Relaxed structures: InGa4P5

In InGa4P5, every P atom was replaced by N or As. Each began in the structure of InGa4P5, and the atoms and the lattice relaxed within its symmetry.

InGa4P5 (I-4m2), relaxed in vdW-DF-cx (VASP):
{"group": "I-4m2", "cell": {"a": 3.911, "c": 27.774}, "sites": [["Ga", "4e", 0, 0, 0.1049], ["Ga", "4e", 0, 0, 0.2984], ["In", "2b", 0, 0, 0.5], ["P", "2d", 0, 0.5, 0.75], ["P", "4f", 0, 0.5, 0.1533], ["P", "4f", 0, 0.5, 0.557]]}

InGa4P5 (I-4m2), relaxed in r2SCAN+D4 (our DFT code):
{"group": "I-4m2", "cell": {"a": 3.898, "c": 27.704}, "sites": [["Ga", "4e", 0, 0, 0.1049], ["Ga", "4e", 0, 0, 0.2983], ["In", "2b", 0, 0, 0.5], ["P", "2d", 0, 0.5, 0.75], ["P", "4f", 0, 0.5, 0.1533], ["P", "4f", 0, 0.5, 0.557]]}

InGa4As5 (I-4m2), relaxed in vdW-DF-cx (VASP):
{"group": "I-4m2", "cell": {"a": 4.076, "c": 28.853}, "sites": [["As", "2d", 0, 0.5, 0.75], ["As", "4f", 0, 0.5, 0.1531], ["As", "4f", 0, 0.5, 0.5565], ["Ga", "4e", 0, 0, 0.1045], ["Ga", "4e", 0, 0, 0.2985], ["In", "2b", 0, 0, 0.5]]}

InGa4As5 (I-4m2), relaxed in r2SCAN+D4 (our DFT code):
{"group": "I-4m2", "cell": {"a": 4.05, "c": 28.727}, "sites": [["As", "2d", 0, 0.5, 0.75], ["As", "4f", 0, 0.5, 0.1531], ["As", "4f", 0, 0.5, 0.5566], ["Ga", "4e", 0, 0, 0.1046], ["Ga", "4e", 0, 0, 0.2984], ["In", "2b", 0, 0, 0.5]]}

InGa4As5 (I-4m2), held on the lattice of InGa4P5, relaxed in r2SCAN (our DFT code):
{"group": "I-4m2", "cell": {"a": 3.913, "c": 27.806}, "sites": [["As", "2d", 0, 0.5, 0.75], ["As", "4f", 0, 0.5, 0.1532], ["As", "4f", 0, 0.5, 0.5569], ["Ga", "4e", 0, 0, 0.1048], ["Ga", "4e", 0, 0, 0.2984], ["In", "2b", 0, 0, 0.5]]}

InGa4As5 (I-4m2), held on the lattice of InGa4P5, relaxed in PBEsol (our DFT code):
{"group": "I-4m2", "cell": {"a": 3.903, "c": 27.701}, "sites": [["As", "2d", 0, 0.5, 0.75], ["As", "4f", 0, 0.5, 0.1532], ["As", "4f", 0, 0.5, 0.5568], ["Ga", "4e", 0, 0, 0.1047], ["Ga", "4e", 0, 0, 0.2984], ["In", "2b", 0, 0, 0.5]]}
